Relaxed structures: In3NAsSb

Hydrostatic pressure was applied to In3NAsSb. The atoms and the lattice relaxed at each pressure.

In3NAsSb (P3m1), at 0.5 GPa, relaxed in PBEsol:
{"group": "P3m1", "cell": {"a": 4.092, "c": 20.827}, "sites": [["As", "1a", 0, 0, 0.1164], ["As", "1c", "2/3", "1/3", 0.4876], ["In", "1a", 0, 0, 0.5382], ["In", "1a", 0, 0, 0.9914], ["In", "1b", "1/3", "2/3", 0.1649], ["In", "1b", "1/3", "2/3", 0.6644], ["In", "1c", "2/3", "1/3", 0.3647], ["In", "1c", "2/3", "1/3", 0.7881], ["N", "1a", 0, 0, 0.6409], ["N", "1b", "1/3", "2/3", 0.7677], ["Sb", "1b", "1/3", "2/3", 0.2991], ["Sb", "1c", "2/3", "1/3", 0.9266]]}

In3NAsSb (P3m1), at 1 GPa, relaxed in PBEsol:
{"group": "P3m1", "cell": {"a": 4.078, "c": 20.789}, "sites": [["As", "1a", 0, 0, 0.1162], ["As", "1c", "2/3", "1/3", 0.4876], ["In", "1a", 0, 0, 0.5384], ["In", "1a", 0, 0, 0.9914], ["In", "1b", "1/3", "2/3", 0.1649], ["In", "1b", "1/3", "2/3", 0.6644], ["In", "1c", "2/3", "1/3", 0.3647], ["In", "1c", "2/3", "1/3", 0.7881], ["N", "1a", 0, 0, 0.6412], ["N", "1b", "1/3", "2/3", 0.7679], ["Sb", "1b", "1/3", "2/3", 0.299], ["Sb", "1c", "2/3", "1/3", 0.9263]]}

In3NAsSb (P3m1), at 1.5 GPa, relaxed in PBEsol:
{"group": "P3m1", "cell": {"a": 4.066, "c": 20.753}, "sites": [["As", "1a", 0, 0, 0.1161], ["As", "1c", "2/3", "1/3", 0.4876], ["In", "1a", 0, 0, 0.5385], ["In", "1a", 0, 0, 0.9913], ["In", "1b", "1/3", "2/3", 0.165], ["In", "1b", "1/3", "2/3", 0.6644], ["In", "1c", "2/3", "1/3", 0.3648], ["In", "1c", "2/3", "1/3", 0.788], ["N", "1a", 0, 0, 0.6414], ["N", "1b", "1/3", "2/3", 0.768], ["Sb", "1b", "1/3", "2/3", 0.2988], ["Sb", "1c", "2/3", "1/3", 0.926]]}
